ZnPtNi2N (P4/mmm)

This crystal was derived from MnPtNi2N (P4/mmm) by replacing Mn by Zn.

We optimised the atoms and lattice with plane-wave PBEsol in our DFT code, keeping the symmetry. For comparison we relaxed it with the hybrid HSE06 (our DFT code), the machine-learned potential MACE-MPA-0 and r2SCAN (our DFT code).

Computing times, on virtual CPUs of a shared AMD EPYC server
Method | k-points | One run
PBEsol (our DFT code) | 9×9×5 | 39 s on 1 CPU
r2SCAN (our DFT code) | 9×9×5 | 31 s on 1 CPU
r2SCAN-L (VASP) | 9×9×5 | not given
HSE06 (our DFT code) | 9×9×5 | 38 s on 8 CPUs
M06-SX (VASP) | 5×5×3 | not given
HSE06 (VASP) | 5×5×3 | not given
MACE-MPA-0 | n/a | under 1 s on 1 CPU
PBEsol+DMFT (w2dynamics) | 16×16×14 | not given
One run is the wall time to compute the 10-atom cell from scratch, at fixed geometry with those k-points, plus any analysis of its bands, orbitals and charges, which differs between methods. DMFT's k-points and times are for primitive cells, which can have fewer atoms, and one run covers its bands and all the iterations of its loop.

The properties listed below are for a state with no moment on Ni. HSE06 tends to make a metal's bands too wide and its moments too large, so a GGA is often nearer to measurement. The density of states is a broadened average over interpolated bands, and can be 20% or more from the value at the Fermi level itself.

Property | PBEsol | HSE06 | MACE-MPA-0 | r2SCAN
Formation energy (eV/atom) | −0.063 | −0.100 | −0.011 | −0.070
Volume per atom (Å³) | 11.16 | 11.32 | 11.55 | 11.30
Bulk modulus (GPa) | 214 | n/a | 167 | 209
Density of states within 0.4 eV of E_F (states/eV per atom) | 0.70 | 0.28 | n/a | 0.64
Shear modulus (GPa) | 65 | n/a | 53 | 63
Debye temperature from elasticity (K) | 355 | n/a | 322 | 349

It has no band gap in PBEsol, and the states at the Fermi level are mainly Ni d. It has none in HSE06 either. Dynamical mean-field theory (PBEsol+DMFT in w2dynamics; U = 8.9 eV and J = 0.93 eV on Ni d; a static U of 6 eV on N p) describes the paramagnet at 600 K. Such results depend on U and J, and some true Mott insulators stay metals. The paramagnet is a Fermi liquid. It has a mass enhancement of 1.4 and no large unscreened d moment.

At 0 K, PBEsol finds no imaginary vibration at the zone centre.

The crystal is tetragonal (P4/mmm). Its 10-atom cell in POSCAR format:
ZnPtNi2N
1.0
3.6954 0 0
0 3.6954 0
0 0 8.1729
N Zn Ni Pt
2 2 4 2
Direct
0 0 0.25
0 0 0.75
0 0 0
0 0 0.5
0 0.5 0.25
0.5 0 0.25
0 0.5 0.75
0.5 0 0.75
0.5 0.5 0
0.5 0.5 0.5